Relaxed structures: Mg2Zn5O7

In Mg2Zn5O7, every Zn atom was replaced by Co, Cu or Cd. Each began in the structure of Mg2Zn5O7, and the atoms and the lattice relaxed within its symmetry.

Mg2Zn5O7 (Imm2), relaxed in PBEsol (VASP):
{"group": "Imm2", "cell": {"a": 3.237, "b": 22.576, "c": 4.538}, "sites": [["Mg", "4d", 0, 0.3571, 0.0016], ["O", "2a", 0, 0, 0.7461], ["O", "4d", 0, 0.1428, 0.7457], ["O", "4d", 0, 0.2861, 0.7489], ["O", "4d", 0, 0.428, 0.7484], ["Zn", "2b", 0, 0.5, 0.994], ["Zn", "4d", 0, 0.0714, 0.9979], ["Zn", "4d", 0, 0.2142, 0.9973]]}
